Relaxed structures: Cu2InSeS2

In Cu2InSeS2, every Cu atom was replaced by Ag or Au. Each began in the structure of Cu2InSeS2, and the atoms and the lattice relaxed within its symmetry.

Cu2InSeS2 (Cc), relaxed in PBEsol (VASP):
{"group": "Cc", "cell": {"a": 6.729, "b": 11.583, "c": 6.692, "beta": 110.28}, "sites": [["Cu", "4a", 0.0013, 0.0734, 0.0001], ["Cu", "4a", 0.4928, 0.2538, 0.0194], ["In", "4a", 0.012, 0.4122, 0.0152], ["S", "4a", 0.3612, 0.0919, 0.1167], ["S", "4a", 0.4033, 0.4179, 0.1443], ["Se", "4a", 0.3665, 0.2683, 0.6425]]}

Ag2InSeS2 (Cc), relaxed in PBEsol (VASP):
{"group": "Cc", "cell": {"a": 7.124, "b": 12.361, "c": 7.05, "beta": 110.94}, "sites": [["Ag", "4a", 0.0018, 0.0738, 0.9979], ["Ag", "4a", 0.008, 0.2527, 0.4812], ["In", "4a", 0.4871, 0.0834, 0.4836], ["S", "4a", 0.1183, 0.0853, 0.3668], ["S", "4a", 0.1243, 0.4211, 0.3642], ["Se", "4a", 0.1235, 0.2443, 0.8681]]}

Au2InSeS2 (Cc), relaxed in PBEsol (VASP):
{"group": "Cc", "cell": {"a": 8.39, "b": 11.074, "c": 7.142, "beta": 125.53}, "sites": [["Au", "4a", 0.1419, 0.0062, 0.0515], ["Au", "4a", 0.353, 0.1589, 0.8998], ["In", "4a", 0.0431, 0.3819, 0.0517], ["S", "4a", 0.1424, 0.4186, 0.4615], ["S", "4a", 0.1659, 0.1337, 0.3252], ["Se", "4a", 0.0166, 0.2075, 0.7721]]}

Au2InSeS2 (Cc), held on the lattice of Cu2InSeS2, relaxed in r2SCAN (VASP):
{"group": "Cc", "cell": {"a": 6.776, "b": 11.658, "c": 6.739, "beta": 110.32}, "sites": [["Au", "4a", 0.4567, 0.4951, 0.9413], ["Au", "4a", 0.4635, 0.1812, 0.9566], ["In", "4a", 0.039, 0.3804, 0.0389], ["S", "4a", 0.3774, 0.0468, 0.1693], ["S", "4a", 0.4252, 0.3655, 0.1882], ["Se", "4a", 0.3752, 0.3019, 0.6439]]}

Au2InSeS2 (Cc), held on the lattice of Cu2InSeS2, relaxed in PBEsol (VASP):
{"group": "Cc", "cell": {"a": 6.729, "b": 11.583, "c": 6.692, "beta": 110.28}, "sites": [["Au", "4a", 0.4465, 0.1753, 0.9479], ["Au", "4a", 0.4647, 0.4954, 0.9449], ["In", "4a", 0.0423, 0.3675, 0.0315], ["S", "4a", 0.3812, 0.037, 0.172], ["S", "4a", 0.4348, 0.3612, 0.1923], ["Se", "4a", 0.3676, 0.312, 0.6494]]}
